Relaxed structures: CrSi2

In CrSi2, one Cr atom in 9 was replaced by Ca or Y. All runs used one cell of 27 atoms, in which the atoms and the lattice relaxed.

Ca substituting for Cr in CrSi2 (P6222), 1 in 9, spin-polarized, relaxed in r2SCAN:
27
Lattice="-6.7253 3.8711 -0.0016 -6.7253 -3.8711 -0.0016 4.4851 0 6.3714" pbc="T T T"
Si -4.484 -1.194 -0.001
Ca -11.209 0.003 -0.003
Cr -2.247 0.001 0.006
Si -4.484 1.196 -0.001
Si -8.883 1.295 0.027
Si -6.798 2.576 0.023
Cr -5.589 -1.933 2.105
Si -7.826 -0.67 2.106
Si -3.38 -0.627 2.124
Si -1.131 0.645 2.13
Si -5.607 0.659 2.111
Cr -3.385 1.923 2.126
Si -10.015 0.669 2.206
Cr -7.841 1.949 2.176
Si -5.661 3.189 2.223
Si -5.546 -0.682 4.145
Cr -3.366 -1.922 4.192
Si -1.102 -0.627 4.245
Si -3.351 0.645 4.239
Si -7.918 0.669 4.16
Cr -1.097 1.923 4.243
Si 1.125 0.659 4.258
Cr -5.618 1.938 4.262
Si -3.381 3.201 4.262
Si -2.324 -2.576 6.341
Si -4.409 -1.295 6.345
Cr -2.235 0.001 6.363

Ca substituting for Cr in CrSi2 (P6222), 1 in 9, spin-polarized, relaxed in PBEsol (doubtful):
27
Lattice="-6.7164 3.8675 -0.0029 -6.7164 -3.8675 -0.0029 4.4804 0 6.36" pbc="T T T"
Si -4.478 -1.198 -0.002
Ca -11.194 0.007 -0.005
Cr -2.247 0.001 0.006
Si -4.478 1.205 -0.002
Si -8.875 1.297 0.022
Si -6.785 2.575 0.022
Cr -5.581 -1.931 2.097
Si -7.815 -0.666 2.1
Si -3.369 -0.629 2.121
Si -1.128 0.641 2.124
Si -5.601 0.656 2.109
Cr -3.38 1.922 2.12
Si -10.005 0.666 2.193
Cr -7.828 1.944 2.174
Si -5.646 3.187 2.208
Si -5.545 -0.681 4.145
Cr -3.363 -1.924 4.179
Si -1.106 -0.629 4.236
Si -3.346 0.641 4.233
Si -7.903 0.666 4.157
Si 1.126 0.656 4.247
Cr -1.095 1.922 4.236
Cr -5.61 1.936 4.256
Si -3.377 3.201 4.253
Si -2.316 -2.571 6.331
Si -4.406 -1.293 6.331
Cr -2.228 0.001 6.35

Y substituting for Cr in CrSi2 (P6222), 1 in 9, spin-polarized, relaxed in r2SCAN:
27
Lattice="-6.7635 3.8823 -0.0011 -6.7635 -3.8823 -0.0011 4.51 0 6.3679" pbc="T T T"
Si -4.509 -1.182 -0.001
Y -11.272 0.007 -0.002
Cr -2.264 0.001 0.006
Si -4.509 1.19 -0.001
Si -8.926 1.308 0.044
Si -6.84 2.576 0.039
Cr -5.634 -1.936 2.099
Si -7.866 -0.677 2.102
Si -3.393 -0.625 2.125
Si -1.138 0.644 2.126
Si -5.643 0.662 2.114
Cr -3.392 1.926 2.125
Si -10.034 0.67 2.213
Cr -7.88 1.951 2.181
Si -5.725 3.197 2.228
Si -5.547 -0.685 4.137
Cr -3.392 -1.931 4.184
Si -1.115 -0.625 4.242
Si -3.37 0.644 4.241
Si -8.001 0.67 4.151
Cr -1.116 1.926 4.242
Si 1.135 0.662 4.252
Cr -5.637 1.946 4.267
Si -3.406 3.206 4.264
Si -2.346 -2.574 6.321
Si -4.431 -1.306 6.326
Cr -2.244 0.001 6.361

Y substituting for Cr in CrSi2 (P6222), 1 in 9, spin-polarized, relaxed in PBEsol:
27
Lattice="-6.7508 3.8765 -0.0032 -6.7508 -3.8765 -0.0032 4.5035 0 6.3657" pbc="T T T"
Si -4.501 -1.191 -0.002
Y -11.251 0.004 -0.005
Cr -2.262 0.003 0.004
Si -4.501 1.195 -0.002
Si -8.917 1.307 0.038
Si -6.825 2.572 0.035
Cr -5.625 -1.933 2.096
Si -7.852 -0.672 2.098
Si -3.382 -0.625 2.123
Si -1.134 0.641 2.121
Si -5.635 0.66 2.112
Cr -3.384 1.924 2.122
Si -10.029 0.67 2.204
Cr -7.865 1.948 2.176
Si -5.702 3.194 2.222
Si -5.546 -0.683 4.136
Cr -3.383 -1.928 4.182
Si -1.115 -0.625 4.239
Si -3.364 0.641 4.241
Si -7.97 0.67 4.151
Si 1.137 0.66 4.249
Cr -1.113 1.924 4.24
Cr -5.624 1.943 4.262
Si -3.396 3.204 4.26
Si -2.331 -2.57 6.32
Si -4.424 -1.305 6.323
Cr -2.236 0.003 6.358
